Relaxed structures: MgZnO2

One point defect at a time was put into MgZnO2: O vacancy; Zn-on-Mg antisite; Zn vacancy. The perfect cell has 32 atoms. Its lattice was held, and the atoms relaxed.

A neutral O vacancy in MgZnO2 (P-4m2), 32-atom cell, relaxed in PBEsol:
{"group": "Fmm2", "cell": {"a": 12.992, "b": 12.992, "c": 8.963}, "sites": [["Mg", "8d", 0.1239, 0, 0.876], ["Mg", "8d", 0.1279, 0, 0.3746], ["Mg", "16e", 0.1237, 0.2499, 0.8755], ["O", "4a", 0, 0, 0.0025], ["O", "8b", 0.25, 0.25, 0.4986], ["O", "8c", 0, 0.2442, 0.503], ["O", "8d", 0.2493, 0, 0.0003], ["O", "16e", 0.123, 0.1245, 0.7504], ["O", "16e", 0.1249, 0.1245, 0.2517], ["Zn", "8c", 0, 0.108, 0.6151], ["Zn", "8c", 0, 0.1279, 0.1245], ["Zn", "16e", 0.2486, 0.1257, 0.626]]}

A neutral Zn-on-Mg antisite in MgZnO2 (P-4m2), 32-atom cell, relaxed in PBEsol:
{"group": "I-42m", "cell": {"a": 9.187, "c": 8.963}, "sites": [["Mg", "2b", 0, 0, 0.5], ["Mg", "4c", 0, 0.5, 0], ["Mg", "8i", 0.2488, 0.2488, 0.0009], ["O", "8i", 0.1248, 0.1248, 0.8744], ["O", "8i", 0.1257, 0.1257, 0.3771], ["O", "16j", 0.1248, 0.375, 0.1243], ["Zn", "2a", 0, 0, 0], ["Zn", "16j", 0.0011, 0.25, 0.2508]]}
